Relaxed structures: Fe5Ni6Al

In Fe5Ni6Al, every Fe atom was replaced by Mn, Co or Mo. Each began in the structure of Fe5Ni6Al, and the atoms and the lattice relaxed within its symmetry.

Fe5Ni6Al (Immm), spin-polarized, relaxed in r2SCAN:
{"group": "Immm", "cell": {"a": 3.604, "b": 6.951, "c": 10.83}, "sites": [["Al", "2d", 0, 0.5, 0], ["Fe", "2a", 0, 0, 0], ["Fe", "4i", 0, 0, 0.3244], ["Fe", "4j", 0, 0.5, 0.3391], ["Ni", "4h", 0, 0.2419, 0.5], ["Ni", "8l", 0, 0.2538, 0.1676]]}

Mn5Ni6Al (Immm), spin-polarized, relaxed in r2SCAN:
{"group": "Immm", "cell": {"a": 4.122, "b": 5.785, "c": 12.393}, "sites": [["Al", "2d", 0, 0.5, 0], ["Mn", "2a", 0, 0, 0], ["Mn", "4i", 0, 0, 0.3341], ["Mn", "4j", 0, 0.5, 0.3331], ["Ni", "4h", 0, 0.2496, 0.5], ["Ni", "8l", 0, 0.2502, 0.1664]]}

Co5Ni6Al (Immm), spin-polarized, relaxed in r2SCAN:
{"group": "Immm", "cell": {"a": 3.476, "b": 7.147, "c": 10.444}, "sites": [["Al", "2d", 0, 0.5, 0], ["Co", "2a", 0, 0, 0], ["Co", "4i", 0, 0, 0.3262], ["Co", "4j", 0, 0.5, 0.333], ["Ni", "4h", 0, 0.2512, 0.5], ["Ni", "8l", 0, 0.2498, 0.1676]]}

Mo5Ni6Al (Immm), relaxed in r2SCAN:
{"group": "Immm", "cell": {"a": 3.71, "b": 7.474, "c": 11.086}, "sites": [["Al", "2d", 0, 0.5, 0], ["Mo", "2a", 0, 0, 0], ["Mo", "4i", 0, 0, 0.3234], ["Mo", "4j", 0, 0.5, 0.3383], ["Ni", "4h", 0, 0.2372, 0.5], ["Ni", "8l", 0, 0.2553, 0.1658]]}

Mo5Ni6Al (Immm), held on the lattice of Fe5Ni6Al, relaxed in PBEsol:
{"group": "Immm", "cell": {"a": 3.531, "b": 7.03, "c": 10.533}, "sites": [["Al", "2d", 0, 0.5, 0], ["Mo", "2a", 0, 0, 0], ["Mo", "4i", 0, 0, 0.3255], ["Mo", "4j", 0, 0.5, 0.338], ["Ni", "4h", 0, 0.2364, 0.5], ["Ni", "8l", 0, 0.2564, 0.1638]]}

Mo5Ni6Al (Immm), held on the lattice of Fe5Ni6Al, relaxed in r2SCAN:
{"group": "Immm", "cell": {"a": 3.604, "b": 6.951, "c": 10.829}, "sites": [["Al", "2d", 0, 0.5, 0], ["Mo", "2a", 0, 0, 0], ["Mo", "4i", 0, 0, 0.3218], ["Mo", "4j", 0, 0.5, 0.34], ["Ni", "4h", 0, 0.2308, 0.5], ["Ni", "8l", 0, 0.2586, 0.162]]}
